Relaxed structures: SbOF

One point defect at a time was put into SbOF: F vacancy; Sb vacancy. The perfect cell has 24 atoms. Its lattice was held, and the atoms relaxed.

SbOF (Pnma), relaxed in PBE+D3(BJ) (Quantum ESPRESSO):
{"group": "Pnma", "cell": {"a": 8.714, "b": 4.144, "c": 5.503}, "sites": [["F", "4c", 0.2218, 0.75, 0.56], ["O", "4c", 0.0537, 0.75, 0.0946], ["Sb", "4c", 0.0693, 0.25, 0.2195]]}

A neutral F vacancy in SbOF (Pnma), 24-atom cell, spin-polarized, relaxed in PBE+D3(BJ) (Quantum ESPRESSO):
23
Lattice="0 4.1439 5.5025 0 -4.1439 5.5025 8.7137 0 0" pbc="T T T"
Sb 4.988 1.038 1.504
O 4.869 -1.036 2.194
F 6.791 1.059 2.41
F 1.986 -1.036 3.014
O 3.931 1.038 3.237
Sb 3.783 -1.036 3.919
Sb 8.138 -1.036 4.318
Sb 7.798 3.108 4.491
O 8.195 -3.076 5.053
F 6.281 -1.036 5.147
O 8.195 1.004 5.053
F 2.428 -3.226 5.809
F 2.428 1.154 5.809
O 0.579 -1.036 5.995
O 0.303 3.108 6.139
Sb 0.623 -3.099 6.741
Sb 0.623 1.027 6.741
Sb 4.988 1.034 7.006
O 4.822 -1.036 7.655
F 6.791 1.013 7.912
F 1.996 -1.036 8.576
O 3.931 1.034 8.739
Sb 3.792 -1.036 9.42

A neutral Sb vacancy in SbOF (Pnma), 24-atom cell, spin-polarized, relaxed in PBE+D3(BJ) (Quantum ESPRESSO):
23
Lattice="0 4.1439 5.5025 0 -4.1439 5.5025 8.7137 0 0" pbc="T T T"
O 4.863 -0.72 1.468
F 7.588 1.034 2.425
F 2.104 -0.604 2.946
Sb 4.081 -0.652 3.143
Sb 3.722 2.915 4.241
Sb 8.14 -1.031 4.331
O 4.108 0.872 4.271
Sb 8.082 3.01 4.313
F 6.152 -0.92 4.675
F 6.162 2.856 4.815
O 8.081 -3.109 4.987
O 8.26 0.995 5.112
F 2.192 -3.203 5.563
O 0.268 -1.08 6.226
O 0.17 3.105 6.236
F 2.327 1.115 6.276
Sb 0.489 -3.143 6.634
Sb 0.428 1.026 6.934
Sb 4.862 0.791 7.123
O 4.433 -0.977 7.934
F 6.782 0.852 7.89
F 1.853 -1.529 8.908
O 4.111 1.564 8.923
